Relaxed structures: TiTaNbC3

One point defect at a time was put into TiTaNbC3: C vacancy (site 3 of 6); Ti vacancy (site 2 of 2); O interstitial. The perfect cell has 24 atoms. Its lattice was held, and the atoms relaxed.

TiTaNbC3 (Pm), relaxed in PBEsol (VASP):
{"group": "Pm", "cell": {"a": 5.39, "b": 3.114, "c": 7.618, "beta": 90.09}, "sites": [["C", "1a", 0.3364, 0, 0.1629], ["C", "1a", 0.6674, 0, 0.8337], ["C", "1a", 0.9959, 0, 0.5035], ["C", "1b", 0.1658, 0.5, 0.8344], ["C", "1b", 0.5048, 0.5, 0.5012], ["C", "1b", 0.8297, 0.5, 0.1645], ["Nb", "1a", 0.3347, 0, 0.6692], ["Nb", "1b", 0.1672, 0.5, 0.3342], ["Ta", "1a", 0.6665, 0, 0.3336], ["Ta", "1a", 0.9987, 0, 0.997], ["Ti", "1b", 0.5002, 0.5, 0.9996], ["Ti", "1b", 0.8326, 0.5, 0.6663]]}

A neutral C vacancy (site 3 of 6) in TiTaNbC3 (Pm), 24-atom cell, relaxed in PBEsol (VASP):
23
Lattice="-5.39 3.1136 0.0043 5.39 3.1136 -0.0043 0.0061 -3.1136 -7.6184" pbc="T T T"
Ta -0.004 0 -7.612
Ta 0.018 3.114 -7.575
C -0.881 -1.559 -6.345
C -3.592 0 -6.348
C 1.791 0 -6.311
C -0.881 1.559 -6.345
Ti 0.935 -1.499 -5.126
Nb -1.803 0 -5.078
Nb 3.536 0 -5.124
Ti 0.935 1.499 -5.126
C 0.024 0 -3.838
C -2.727 1.553 -3.816
C 2.663 1.56 -3.821
Ta 1.801 0 -2.56
Nb -0.916 1.523 -2.512
Nb 4.474 1.59 -2.516
Ta 1.857 3.114 -2.503
C 0.916 1.557 -1.259
C 3.581 3.114 -1.279
C 0.916 4.671 -1.259
C -1.815 3.114 -1.237
Ti -2.695 1.572 -0.001
Ti -2.695 4.655 -0.001

A neutral Ti vacancy (site 2 of 2) in TiTaNbC3 (Pm), 24-atom cell, relaxed in PBEsol (VASP):
23
Lattice="-5.39 3.1136 0.0043 5.39 3.1136 -0.0043 0.0061 -3.1136 -7.6184" pbc="T T T"
Ti -2.709 1.557 -7.586
Ta 0.03 -0.017 -7.541
Ta 0.03 3.13 -7.541
C -0.93 -1.557 -6.38
C -3.56 -0.043 -6.394
C 1.83 0.043 -6.398
C -0.889 1.557 -6.349
Nb -1.81 0 -5.1
Nb 3.58 0 -5.105
Ti 0.904 1.557 -5.08
C -0.006 0.031 -3.793
C -2.681 1.557 -3.788
C 2.671 1.557 -3.829
C -0.006 3.083 -3.793
Ta 1.791 -0.016 -2.591
Nb 4.518 1.557 -2.59
Ta 1.791 3.13 -2.591
Nb -0.892 1.557 -2.484
C 3.582 3.104 -1.254
C 0.912 4.67 -1.264
C 0.923 1.557 -1.247
C -1.808 3.123 -1.25
Ti -2.709 1.557 -0.021

A neutral O interstitial in TiTaNbC3 (Pm), 24-atom cell, relaxed in PBEsol (VASP):
25
Lattice="-5.39 3.1136 0.0043 5.39 3.1136 -0.0043 0.0061 -3.1136 -7.6184" pbc="T T T"
Ta 0.134 -0.013 -7.604
Ti -2.612 1.582 -7.589
Ti 2.711 1.411 -7.43
C -0.836 -1.593 -6.404
C -3.528 -0.04 -6.407
C -0.826 1.53 -6.392
C 1.855 -0.061 -6.347
Nb -1.746 -0.041 -5.14
Ti -4.436 1.498 -5.138
Ti 0.939 1.543 -5.146
Nb -1.729 3.057 -5.078
C 0.077 -0.003 -3.942
C -2.677 1.515 -3.894
C 2.723 1.536 -3.878
C 0.096 3.09 -3.892
Ta 1.736 0.031 -2.708
Nb -0.777 1.506 -2.672
Nb 4.558 1.571 -2.64
Ta 1.831 3.06 -2.616
O -2.312 2.2 -1.52
C 0.991 1.526 -1.297
C 3.648 3.016 -1.277
C 0.897 4.613 -1.298
C -1.605 3.299 -1.229
Ta -5.322 3.086 -0.044
